Relaxed structures: Mg2YAg

In Mg2YAg, one Y atom in 8 was replaced by Sc, Ti or Hf. All runs used one cell of 32 atoms, in which the atoms and the lattice relaxed.

Mg2YAg (Cmcm), relaxed in HSE06:
{"group": "Cmcm", "cell": {"a": 4.491, "b": 10.407, "c": 8.072}, "sites": [["Ag", "4c", 0, 0.2303, 0.75], ["Mg", "8f", 0, 0.3557, 0.0549], ["Y", "4c", 0, 0.0593, 0.25]]}

Sc substituting for Y in Mg2YAg (Cmcm), 1 in 8, relaxed in r2SCAN:
{"group": "Fmm2", "cell": {"a": 8.385, "b": 16.601, "c": 21.264}, "sites": [["Ag", "4a", 0, 0, 0.2405], ["Ag", "4a", 0, 0, 0.7392], ["Ag", "8b", 0.25, 0.25, 0.2583], ["Ag", "8c", 0, 0.2472, 0.0089], ["Ag", "8d", 0.2437, 0, 0.4935], ["Mg", "8c", 0, 0.0975, 0.948], ["Mg", "8c", 0, 0.0997, 0.4477], ["Mg", "8c", 0, 0.1502, 0.3024], ["Mg", "8c", 0, 0.1507, 0.803], ["Mg", "16e", 0.2434, 0.1497, 0.5536], ["Mg", "16e", 0.245, 0.0982, 0.6956], ["Sc", "4a", 0, 0, 0.5963], ["Y", "4a", 0, 0, 0.0962], ["Y", "8b", 0.25, 0.25, 0.4036], ["Y", "8c", 0, 0.2475, 0.1532], ["Y", "8d", 0.2494, 0, 0.8468]]}

Sc substituting for Y in Mg2YAg (Cmcm), 1 in 8, relaxed in PBEsol:
{"group": "Fmm2", "cell": {"a": 8.332, "b": 16.49, "c": 21.009}, "sites": [["Ag", "4a", 0, 0, 0.2404], ["Ag", "4a", 0, 0, 0.7391], ["Ag", "8b", 0.25, 0.25, 0.2584], ["Ag", "8c", 0, 0.2473, 0.0089], ["Ag", "8d", 0.2437, 0, 0.4933], ["Mg", "8c", 0, 0.0975, 0.9475], ["Mg", "8c", 0, 0.0998, 0.4471], ["Mg", "8c", 0, 0.1502, 0.303], ["Mg", "8c", 0, 0.1506, 0.8036], ["Mg", "16e", 0.2438, 0.1499, 0.554], ["Mg", "16e", 0.2456, 0.0983, 0.6952], ["Sc", "4a", 0, 0, 0.5959], ["Y", "4a", 0, 0, 0.0957], ["Y", "8b", 0.25, 0.25, 0.404], ["Y", "8c", 0, 0.2476, 0.1537], ["Y", "8d", 0.2493, 0, 0.8463]]}

Sc substituting for Y in Mg2YAg (Cmcm), 1 in 8, relaxed in HSE06:
{"group": "Fmm2", "cell": {"a": 8.168, "b": 16.914, "c": 21.7}, "sites": [["Ag", "4a", 0, 0, 0.2597], ["Ag", "4a", 0, 0, 0.7606], ["Ag", "8b", 0.25, 0.25, 0.2416], ["Ag", "8c", 0, 0.2467, 0.4909], ["Ag", "8d", 0.2408, 0, 0.0065], ["Mg", "8c", 0, 0.098, 0.5522], ["Mg", "8c", 0, 0.1013, 0.0536], ["Mg", "8c", 0, 0.1492, 0.1973], ["Mg", "8c", 0, 0.1496, 0.6964], ["Mg", "16e", 0.2419, 0.1484, 0.9458], ["Mg", "16e", 0.245, 0.0992, 0.805], ["Sc", "4a", 0, 0, 0.9028], ["Y", "4a", 0, 0, 0.404], ["Y", "8b", 0.25, 0.25, 0.0965], ["Y", "8c", 0, 0.2473, 0.3469], ["Y", "8d", 0.2494, 0, 0.6532]]}

Ti substituting for Y in Mg2YAg (Cmcm), 1 in 8, spin-polarized, relaxed in r2SCAN:
{"group": "Fmm2", "cell": {"a": 8.164, "b": 16.792, "c": 21.456}, "sites": [["Ag", "4a", 0, 0, 0.2396], ["Ag", "4a", 0, 0, 0.7417], ["Ag", "8b", 0.25, 0.25, 0.2574], ["Ag", "8c", 0, 0.2441, 0.0089], ["Ag", "8d", 0.2349, 0, 0.4949], ["Mg", "8c", 0, 0.0961, 0.9491], ["Mg", "8c", 0, 0.102, 0.4466], ["Mg", "8c", 0, 0.1493, 0.3014], ["Mg", "8c", 0, 0.1506, 0.8037], ["Mg", "16e", 0.2356, 0.1481, 0.5542], ["Mg", "16e", 0.2392, 0.0971, 0.6943], ["Ti", "4a", 0, 0, 0.5975], ["Y", "4a", 0, 0, 0.0955], ["Y", "8b", 0.25, 0.25, 0.4034], ["Y", "8c", 0, 0.2446, 0.1527], ["Y", "8d", 0.2492, 0, 0.3478]]}

Ti substituting for Y in Mg2YAg (Cmcm), 1 in 8, spin-polarized, relaxed in PBEsol:
{"group": "Fmm2", "cell": {"a": 8.019, "b": 16.802, "c": 21.244}, "sites": [["Ag", "4a", 0, 0, 0.2394], ["Ag", "4a", 0, 0, 0.7411], ["Ag", "8b", 0.25, 0.25, 0.2574], ["Ag", "8c", 0, 0.2434, 0.0088], ["Ag", "8d", 0.2325, 0, 0.4957], ["Mg", "8c", 0, 0.096, 0.9487], ["Mg", "8c", 0, 0.1028, 0.4455], ["Mg", "8c", 0, 0.1489, 0.3018], ["Mg", "8c", 0, 0.1498, 0.8044], ["Mg", "16e", 0.2334, 0.1474, 0.5548], ["Mg", "16e", 0.2389, 0.098, 0.6935], ["Ti", "4a", 0, 0, 0.5991], ["Y", "4a", 0, 0, 0.0949], ["Y", "8b", 0.25, 0.25, 0.4035], ["Y", "8c", 0, 0.2439, 0.1528], ["Y", "8d", 0.2494, 0, 0.3476]]}

Ti substituting for Y in Mg2YAg (Cmcm), 1 in 8, spin-polarized, relaxed in HSE06:
{"group": "Fmm2", "cell": {"a": 8.187, "b": 16.873, "c": 21.618}, "sites": [["Ag", "4a", 0, 0, 0.26], ["Ag", "4a", 0, 0, 0.7594], ["Ag", "8b", 0.25, 0.25, 0.2417], ["Ag", "8c", 0, 0.245, 0.4909], ["Ag", "8d", 0.2343, 0, 0.006], ["Mg", "8c", 0, 0.0965, 0.5515], ["Mg", "8c", 0, 0.1025, 0.0543], ["Mg", "8c", 0, 0.1489, 0.1976], ["Mg", "8c", 0, 0.15, 0.6961], ["Mg", "16e", 0.2394, 0.1484, 0.9458], ["Mg", "16e", 0.2425, 0.0976, 0.8055], ["Ti", "4a", 0, 0, 0.9033], ["Y", "4a", 0, 0, 0.4045], ["Y", "8b", 0.25, 0.25, 0.0961], ["Y", "8c", 0, 0.2458, 0.3469], ["Y", "8d", 0.2499, 0, 0.1529]]}

Hf substituting for Y in Mg2YAg (Cmcm), 1 in 8, relaxed in r2SCAN:
{"group": "Fmm2", "cell": {"a": 8.144, "b": 16.811, "c": 21.492}, "sites": [["Ag", "4a", 0, 0, 0.2402], ["Ag", "4a", 0, 0, 0.7396], ["Ag", "8b", 0.25, 0.25, 0.2574], ["Ag", "8c", 0, 0.2446, 0.0086], ["Ag", "8d", 0.2377, 0, 0.4953], ["Hf", "4a", 0, 0, 0.5987], ["Mg", "8c", 0, 0.0967, 0.9484], ["Mg", "8c", 0, 0.1016, 0.4473], ["Mg", "8c", 0, 0.1495, 0.3017], ["Mg", "8c", 0, 0.1498, 0.8034], ["Mg", "16e", 0.2374, 0.1483, 0.5546], ["Mg", "16e", 0.2423, 0.0984, 0.6943], ["Y", "4a", 0, 0, 0.096], ["Y", "8b", 0.25, 0.25, 0.403], ["Y", "8c", 0, 0.2472, 0.1525], ["Y", "8d", 0.2495, 0, 0.3475]]}

Hf substituting for Y in Mg2YAg (Cmcm), 1 in 8, relaxed in PBEsol:
{"group": "Fmm2", "cell": {"a": 8.057, "b": 16.77, "c": 21.243}, "sites": [["Ag", "4a", 0, 0, 0.2403], ["Ag", "4a", 0, 0, 0.7398], ["Ag", "8b", 0.25, 0.25, 0.2575], ["Ag", "8c", 0, 0.2448, 0.0085], ["Ag", "8d", 0.2374, 0, 0.4953], ["Hf", "4a", 0, 0, 0.5986], ["Mg", "8c", 0, 0.0968, 0.9479], ["Mg", "8c", 0, 0.1021, 0.4465], ["Mg", "8c", 0, 0.1493, 0.3023], ["Mg", "8c", 0, 0.1494, 0.804], ["Mg", "16e", 0.2379, 0.1483, 0.5549], ["Mg", "16e", 0.2429, 0.0987, 0.694], ["Y", "4a", 0, 0, 0.0956], ["Y", "8b", 0.25, 0.25, 0.4031], ["Y", "8c", 0, 0.2472, 0.1528], ["Y", "8d", 0.2493, 0, 0.3473]]}

Hf substituting for Y in Mg2YAg (Cmcm), 1 in 8, relaxed in HSE06:
{"group": "Fmm2", "cell": {"a": 8.091, "b": 16.931, "c": 21.728}, "sites": [["Ag", "4a", 0, 0, 0.2604], ["Ag", "4a", 0, 0, 0.7604], ["Ag", "8b", 0.25, 0.25, 0.2422], ["Ag", "8c", 0, 0.2441, 0.491], ["Ag", "8d", 0.2357, 0, 0.0052], ["Hf", "4a", 0, 0, 0.9006], ["Mg", "8c", 0, 0.0968, 0.5519], ["Mg", "8c", 0, 0.1028, 0.0535], ["Mg", "8c", 0, 0.149, 0.198], ["Mg", "8c", 0, 0.1491, 0.6961], ["Mg", "16e", 0.2362, 0.1476, 0.9449], ["Mg", "16e", 0.2421, 0.099, 0.8062], ["Y", "4a", 0, 0, 0.4048], ["Y", "8b", 0.25, 0.25, 0.0969], ["Y", "8c", 0, 0.247, 0.3473], ["Y", "8d", 0.2489, 0, 0.1526]]}
